Relaxed structures: LiRuGa2

The outermost plane of Ga on both faces of a (110) film of LiRuGa2 was replaced by Si, Ge or In. The film has 20 atoms in its cell. They relaxed, at the in-plane lattice that an earlier step gave it.

A (110) film of LiRuGa2, about 11 Å thick, relaxed in PBE (VASP):
20
Lattice="4.2919 0 0 0 6.0697 0 0 0 21.5839" pbc="T T F"
Li 2.146 0 6.31
Ga 0 1.656 6.478
Ga 0 4.414 6.478
Ru 2.146 3.035 6.657
Ru 0 0 8.604
Ga 2.146 1.503 8.649
Ga 2.146 4.567 8.649
Li 0 3.035 8.731
Li 2.146 0 10.792
Ga 0 1.473 10.792
Ru 2.146 3.035 10.792
Ga 0 4.597 10.792
Ga 2.146 1.503 12.935
Li 0 3.035 12.853
Ga 2.146 4.567 12.935
Ru 0 0 12.98
Ru 2.146 3.035 14.927
Ga 0 1.656 15.106
Ga 0 4.414 15.106
Li 2.146 0 15.274

A (110) film of LiRuGa2, about 11 Å thick, relaxed in RPBE (SIESTA):
20
Lattice="4.2919 0 0 0 6.0697 0 0 0 21.5839" pbc="T T F"
Li 2.146 0 6.245
Ga 0 1.633 6.354
Ga 0 4.436 6.354
Ru 2.146 3.035 6.582
Ru 0 0 8.572
Ga 2.146 1.508 8.611
Ga 2.146 4.562 8.611
Li 0 3.035 8.665
Li 2.146 0 10.792
Ga 0 1.478 10.792
Ru 2.146 3.035 10.792
Ga 0 4.592 10.792
Li 0 3.035 12.919
Ru 0 0 13.012
Ga 2.146 1.508 12.973
Ga 2.146 4.562 12.973
Ru 2.146 3.035 15.002
Ga 0 1.633 15.23
Ga 0 4.436 15.23
Li 2.146 0 15.339

A (110) film of LiRuGa2, about 11 Å thick, with Si for the outermost Ga, relaxed in PBE (VASP):
20
Lattice="4.2919 0 0 0 6.0697 0 0 0 22.0143" pbc="T T F"
Li 2.146 0 6.434
Si 0 1.804 6.849
Si 0 4.266 6.849
Ru 2.146 3.035 6.871
Ru 0 0 8.483
Ga 2.146 1.492 8.879
Ga 2.146 4.578 8.879
Li 0 3.035 9.05
Li 2.146 0 11.007
Ga 0 1.42 11.007
Ru 2.146 3.035 11.007
Ga 0 4.65 11.007
Li 0 3.035 12.964
Ga 2.146 1.492 13.136
Ga 2.146 4.578 13.136
Ru 0 0 13.531
Ru 2.146 3.035 15.144
Si 0 1.804 15.165
Si 0 4.266 15.165
Li 2.146 0 15.58

A (110) film of LiRuGa2, about 11 Å thick, with Si for the outermost Ga, relaxed in RPBE (SIESTA):
20
Lattice="4.2919 0 0 0 6.0697 0 0 0 22.0143" pbc="T T F"
Li 2.146 0 6.334
Si 0 1.79 6.743
Si 0 4.279 6.743
Ru 2.146 3.035 6.769
Ru 0 0 8.409
Ga 2.146 1.501 8.828
Ga 2.146 4.569 8.828
Li 0 3.035 8.984
Li 2.146 0 11.007
Ga 0 1.434 11.007
Ru 2.146 3.035 11.007
Ga 0 4.636 11.007
Li 0 3.035 13.03
Ga 2.146 1.501 13.186
Ga 2.146 4.569 13.186
Ru 0 0 13.606
Ru 2.146 3.035 15.246
Si 0 1.79 15.271
Si 0 4.279 15.271
Li 2.146 0 15.68

A (110) film of LiRuGa2, about 11 Å thick, with Ge for the outermost Ga, relaxed in PBE (VASP):
20
Lattice="4.2919 0 0 0 6.0697 0 0 0 22.0143" pbc="T T F"
Li 2.146 0 6.503
Ge 0 1.661 6.729
Ge 0 4.409 6.729
Ru 2.146 3.035 6.817
Ru 0 0 8.787
Ga 2.146 1.51 8.848
Ga 2.146 4.559 8.848
Li 0 3.035 8.946
Li 2.146 0 11.007
Ga 0 1.478 11.007
Ru 2.146 3.035 11.007
Ga 0 4.592 11.007
Li 0 3.035 13.068
Ru 0 0 13.227
Ga 2.146 1.51 13.166
Ga 2.146 4.559 13.166
Ru 2.146 3.035 15.197
Ge 0 1.661 15.286
Ge 0 4.409 15.286
Li 2.146 0 15.511

A (110) film of LiRuGa2, about 11 Å thick, with Ge for the outermost Ga, relaxed in RPBE (SIESTA):
20
Lattice="4.2919 0 0 0 6.0697 0 0 0 22.0143" pbc="T T F"
Li 2.146 0 6.311
Ge 0 1.569 6.587
Ge 0 4.501 6.587
Ru 2.146 3.035 6.748
Ga 2.146 1.503 8.78
Li 0 3.035 8.832
Ga 2.146 4.567 8.78
Ru 0 0 8.874
Li 2.146 0 11.007
Ga 0 1.532 11.007
Ru 2.146 3.035 11.007
Ga 0 4.538 11.007
Ru 0 0 13.141
Ga 2.146 1.503 13.234
Li 0 3.035 13.182
Ga 2.146 4.567 13.234
Ru 2.146 3.035 15.266
Ge 0 1.569 15.428
Ge 0 4.501 15.428
Li 2.146 0 15.703

A (110) film of LiRuGa2, about 11 Å thick, with In for the outermost Ga, relaxed in PBE (VASP):
20
Lattice="4.2919 0 0 0 6.0697 0 0 0 22.0143" pbc="T T F"
In 0 1.534 6.227
In 0 4.536 6.227
Li 2.146 0 6.731
Ru 2.146 3.035 6.882
Li 0 3.035 8.817
Ru 0 0 8.905
Ga 2.146 1.506 8.879
Ga 2.146 4.564 8.879
Li 2.146 0 11.007
Ga 0 1.506 11.007
Ru 2.146 3.035 11.007
Ga 0 4.564 11.007
Ru 0 0 13.11
Ga 2.146 1.506 13.135
Ga 2.146 4.564 13.135
Li 0 3.035 13.198
Ru 2.146 3.035 15.133
Li 2.146 0 15.283
In 0 1.534 15.787
In 0 4.536 15.787

A (110) film of LiRuGa2, about 11 Å thick, with In for the outermost Ga, relaxed in RPBE (SIESTA):
20
Lattice="4.2919 0 0 0 6.0697 0 0 0 22.0143" pbc="T T F"
In 0 1.527 6.037
In 0 4.542 6.037
Li 2.146 0 6.705
Ru 2.146 3.035 6.806
Li 0 3.035 8.736
Ru 0 0 8.86
Ga 2.146 1.517 8.854
Ga 2.146 4.553 8.854
Li 2.146 0 11.007
Ga 0 1.502 11.007
Ru 2.146 3.035 11.007
Ga 0 4.568 11.007
Ru 0 0 13.154
Ga 2.146 1.517 13.16
Ga 2.146 4.553 13.16
Li 0 3.035 13.278
Ru 2.146 3.035 15.208
Li 2.146 0 15.309
In 0 1.527 15.977
In 0 4.542 15.977
